Magnetic moments of Cr9Cu3O16 (C2)

The starting structure is that of Co9Cu3O16 (C222), with Co replaced by Cr.

Method
VASP relaxed the atoms and the lattice in PBE+U, with PBE PAW potentials (O, Cr_pv, Cu), a 520 eV cutoff, Gaussian smearing of 0.05 eV, U = 3.7 eV on Cr d and 4×4×3 k-points along the computed cell's own vectors. r2SCAN was run once at that geometry, with no U, from the same starting spins. Its potential for Cr has the 3p shell in the core. The spins are collinear and spin–orbit coupling is left out, so no moment has an orbital part. An atom's moment is the part within a sphere round it, so the atoms' moments needn't add up to the cell's. In a test, such moments on V to Ni lay typically 0.2 to 0.4 μB from measured ordered moments. In a test, a search of spin orders like the one below ended with antiparallel spins for three in four known antiferromagnets, and with parallel ones for seven in eight ferromagnets.

Computing times, on virtual CPUs of a shared Intel Xeon server
Method | k-points | Work | Runs | Total CPU time
PBE+U (VASP) | 4×4×3 | 1 cell of 28 atoms, relaxed | 24 | 56 h
r2SCAN (VASP) | 4×4×3 | 1 cell of 28 atoms, fixed geometry | 1 | 6.1 h
A total includes any relaxation, mostly from another method's geometry, and further runs for band edges, spin states, other properties or references, whose cells and meshes can differ.

In a metal, r2SCAN tends to overstate moments. The PBE+U formation energy is against the pure elements, each relaxed by the same method but with no U on Cr. It includes the fitted corrections of Wang et al. (2021) that the Materials Project uses: −0.687 eV for each O and −1.999 eV for each Cr. In a test on known compounds, such values lay typically 0.05 eV per atom from measured enthalpies, and over 0.18 in one case of ten. It doesn't show whether the crystal is stable against other compounds.

Structure
The crystal is monoclinic (C2). Its 28-atom cell in fractional coordinates:
a, b, c = 5.962, 5.962, 8.572 Å; α, β, γ = 90.48°, 89.52°, 92.13°
O 0.2756 0.9874 0.856
O 0.7291 0.0019 0.8592
O 0.7284 0.5034 0.8911
O 0.2742 0.4877 0.8881
O 0.4882 0.2736 0.1102
O 0.504 0.7279 0.1072
O 0.988 0.2751 0.1423
O 0.0025 0.7286 0.1391
O 0.7609 0.4968 0.3679
O 0.2309 0.5169 0.3605
O 0.7724 0.9969 0.3906
O 0.2277 0.0134 0.3874
O 0.0139 0.2272 0.6109
O 0.9974 0.7719 0.6077
O 0.4973 0.7604 0.6304
O 0.5175 0.2304 0.6378
Cr 0.5022 0.7448 0.8743
Cr 0.5021 0.2442 0.8777
Cr 0.7454 0.5017 0.124
Cr 0.2448 0.5016 0.1206
Cr 0.9981 0.2509 0.376
Cr 0.9983 0.7584 0.3722
Cr 0.4916 0.4911 0.4992
Cr 0.7589 0.9978 0.6261
Cr 0.2514 0.9975 0.6223
Cu 0.0038 0.4997 0.7542
Cu 0.0025 0.002 0.9992
Cu 0.5002 0.0032 0.2441

Spin moments in μB, in the same order of atoms:
PBE+U: −0.09 −0.10 −0.09 −0.10 −0.10 −0.09 −0.09 −0.10 −0.08 −0.05 −0.07 −0.08 −0.08 −0.07 −0.08 −0.05 2.97 2.96 2.97 2.96 2.98 2.97 3.07 2.97 2.98 −0.41 −0.45 −0.41
r2SCAN: −0.06 −0.06 −0.02 0.00 0.01 −0.01 −0.06 −0.05 −0.04 −0.01 0.00 0.00 −0.01 −0.01 −0.05 −0.01 2.88 2.88 2.88 2.88 2.90 2.90 3.04 2.90 2.90 0.22 −0.48 0.34

Results
Property | Method and value
Net spin moment of the 28-atom cell | PBE+U gives 25.00 μB, r2SCAN gives 26.58 μB
Formation energy | PBE+U gives −2.016 eV/atom
Volume | PBE+U gives 10.87 Å³ per atom

In PBE+U the state given has antiparallel spins that don't cancel, and no gap or one of under 0.1 eV. Its spins started with sizes of 4 μB on Cr and 1 μB on Cu. The crystal was first relaxed from a start with parallel spins, and two other patterns of signs were then tried at that geometry. The first state was taken further. The nearest other had antiparallel spins that don't cancel, with a net moment of 18.29 μB for this cell, and lay 20 meV per atom of Cr or Cu above it. An order that wasn't tried may lie lower. While the symmetry was kept, the lowest of these states had partly filled d levels and no gap. So it was relaxed again with no symmetry, which lets the d orbitals fill otherwise. That lowered it by 8 meV per atom, and gave the structure and values here. The orders weren't compared again. Any distortions of under 0.02 Å were then averaged out. The crystal started in the space group C222 and ended in C2. That change may belong to this one state at 0 K, and need not be seen in a sample. r2SCAN reached another spin state than PBE+U did.